Relaxed structures: SnCuS2

Sheets with different numbers of (001) layers were taken from layered SnCuS2, stacked as in the bulk. Indices refer to the conventional cell of the ordered crystal (P4mm). Each sheet stands free in vacuum, and its atoms and in-plane lattice relaxed.

SnCuS2 (P4mm), relaxed in rev-vdW-DF2 (VASP):
{"group": "P4mm", "cell": {"a": 4.666, "c": 3.68}, "sites": [["Cu", "1a", 0, 0, 0.1298], ["S", "2c", 0, 0.5, 0.0955], ["Sn", "1b", 0.5, 0.5, 0.6792]]}

A sheet of SnCuS2 (P4mm), 1 layer, relaxed in rev-vdW-DF2 (VASP):
4
Lattice="4.5489 0 0 0 4.5489 0 0 0 14.6703" pbc="T T F"
Cu 0 0 6.338
S 2.274 0 6.71
S 0 2.274 6.71
Sn 2.274 2.274 8.19

A sheet of SnCuS2 (P4mm), 2 layers, relaxed in rev-vdW-DF2 (VASP):
8
Lattice="4.5944 0 0 0 4.5944 0 0 0 18.3848" pbc="T T F"
Cu 0 0 6.245
S 2.297 0 6.527
S 0 2.297 6.527
Sn 2.297 2.297 7.966
Cu 0 0 10.26
S 2.297 0 10.591
S 0 2.297 10.591
Sn 2.297 2.297 12.047

A sheet of SnCuS2 (P4mm), 3 layers, relaxed in rev-vdW-DF2 (VASP):
12
Lattice="4.611 0 0 0 4.611 0 0 0 22.0992" pbc="T T F"
Cu 0 0 6.185
S 2.305 0 6.449
S 0 2.305 6.449
Sn 2.305 2.305 7.874
Cu 0 0 10.095
S 2.305 0 10.351
S 0 2.305 10.351
Sn 2.305 2.305 11.847
Cu 0 0 14.108
S 2.305 0 14.421
S 0 2.305 14.421
Sn 2.305 2.305 15.867
